Relaxed structures: Ga2Al2PAs3

In Ga2Al2PAs3, every As atom was replaced by N, Sb or Bi. Each began in the structure of Ga2Al2PAs3, and the atoms and the lattice relaxed within its symmetry.

Ga2Al2PAs3 (P3m1), relaxed in LDA (VASP):
{"group": "P3m1", "cell": {"a": 3.933, "c": 12.945}, "sites": [["Al", "1b", "1/3", "2/3", 0.0047], ["Al", "1c", "2/3", "1/3", 0.2446], ["As", "1b", "1/3", "2/3", 0.6872], ["As", "1c", "2/3", "1/3", 0.4342], ["As", "1c", "2/3", "1/3", 0.9394], ["Ga", "1b", "1/3", "2/3", 0.499], ["Ga", "1c", "2/3", "1/3", 0.7514], ["P", "1b", "1/3", "2/3", 0.1876]]}

Ga2Al2PN3 (P3m1), relaxed in r2SCAN (our DFT code):
{"group": "P3m1", "cell": {"a": 3.308, "c": 11.005}, "sites": [["Al", "1b", "1/3", "2/3", 0.9672], ["Al", "1c", "2/3", "1/3", 0.2839], ["Ga", "1b", "1/3", "2/3", 0.5102], ["Ga", "1c", "2/3", "1/3", 0.7416], ["N", "1b", "1/3", "2/3", 0.688], ["N", "1c", "2/3", "1/3", 0.4557], ["N", "1c", "2/3", "1/3", 0.92], ["P", "1b", "1/3", "2/3", 0.1814]]}

Ga2Al2PN3 (P3m1), relaxed in PBEsol (our DFT code):
{"group": "P3m1", "cell": {"a": 3.3, "c": 11.041}, "sites": [["Al", "1b", "1/3", "2/3", 0.9662], ["Al", "1c", "2/3", "1/3", 0.285], ["Ga", "1b", "1/3", "2/3", 0.5106], ["Ga", "1c", "2/3", "1/3", 0.7415], ["N", "1b", "1/3", "2/3", 0.6882], ["N", "1c", "2/3", "1/3", 0.4565], ["N", "1c", "2/3", "1/3", 0.9197], ["P", "1b", "1/3", "2/3", 0.1802]]}

Ga2Al2PSb3 (P3m1), relaxed in r2SCAN (our DFT code):
{"group": "P3m1", "cell": {"a": 4.216, "c": 13.9}, "sites": [["Al", "1b", "1/3", "2/3", 0.0158], ["Al", "1c", "2/3", "1/3", 0.2347], ["Ga", "1b", "1/3", "2/3", 0.496], ["Ga", "1c", "2/3", "1/3", 0.7544], ["P", "1b", "1/3", "2/3", 0.1877], ["Sb", "1b", "1/3", "2/3", 0.6868], ["Sb", "1c", "2/3", "1/3", 0.4277], ["Sb", "1c", "2/3", "1/3", 0.9449]]}

Ga2Al2PSb3 (P3m1), relaxed in PBEsol (our DFT code):
{"group": "P3m1", "cell": {"a": 4.204, "c": 13.84}, "sites": [["Al", "1b", "1/3", "2/3", 0.0162], ["Al", "1c", "2/3", "1/3", 0.234], ["Ga", "1b", "1/3", "2/3", 0.4958], ["Ga", "1c", "2/3", "1/3", 0.7545], ["P", "1b", "1/3", "2/3", 0.1885], ["Sb", "1b", "1/3", "2/3", 0.6867], ["Sb", "1c", "2/3", "1/3", 0.4273], ["Sb", "1c", "2/3", "1/3", 0.9451]]}

Ga2Al2PBi3 (P3m1), relaxed in PBEsol (our DFT code):
{"group": "P3m1", "cell": {"a": 4.309, "c": 14.21}, "sites": [["Al", "1b", "1/3", "2/3", 0.0214], ["Al", "1c", "2/3", "1/3", 0.2289], ["Bi", "1b", "1/3", "2/3", 0.6861], ["Bi", "1c", "2/3", "1/3", 0.4234], ["Bi", "1c", "2/3", "1/3", 0.9482], ["Ga", "1b", "1/3", "2/3", 0.4939], ["Ga", "1c", "2/3", "1/3", 0.7569], ["P", "1b", "1/3", "2/3", 0.1892]]}

Ga2Al2PBi3 (P3m1), relaxed in LDA (VASP):
{"group": "P3m1", "cell": {"a": 4.286, "c": 14.128}, "sites": [["Al", "1b", "1/3", "2/3", 0.0212], ["Al", "1c", "2/3", "1/3", 0.2293], ["Bi", "1b", "1/3", "2/3", 0.6861], ["Bi", "1c", "2/3", "1/3", 0.4242], ["Bi", "1c", "2/3", "1/3", 0.9474], ["Ga", "1b", "1/3", "2/3", 0.4942], ["Ga", "1c", "2/3", "1/3", 0.7564], ["P", "1b", "1/3", "2/3", 0.1891]]}

Ga2Al2PSb3 (P3m1), held on the lattice of Ga2Al2PAs3, relaxed in r2SCAN (our DFT code):
{"group": "P3m1", "cell": {"a": 3.965, "c": 13.051}, "sites": [["Al", "1b", "1/3", "2/3", 0.0188], ["Al", "1c", "2/3", "1/3", 0.2314], ["Ga", "1b", "1/3", "2/3", 0.4956], ["Ga", "1c", "2/3", "1/3", 0.7549], ["P", "1b", "1/3", "2/3", 0.1924], ["Sb", "1b", "1/3", "2/3", 0.6855], ["Sb", "1c", "2/3", "1/3", 0.4248], ["Sb", "1c", "2/3", "1/3", 0.9446]]}

Ga2Al2PSb3 (P3m1), held on the lattice of Ga2Al2PAs3, relaxed in PBEsol (our DFT code):
{"group": "P3m1", "cell": {"a": 3.96, "c": 13.024}, "sites": [["Al", "1b", "1/3", "2/3", 0.0204], ["Al", "1c", "2/3", "1/3", 0.2292], ["Ga", "1b", "1/3", "2/3", 0.4948], ["Ga", "1c", "2/3", "1/3", 0.7554], ["P", "1b", "1/3", "2/3", 0.1944], ["Sb", "1b", "1/3", "2/3", 0.6851], ["Sb", "1c", "2/3", "1/3", 0.4234], ["Sb", "1c", "2/3", "1/3", 0.9453]]}
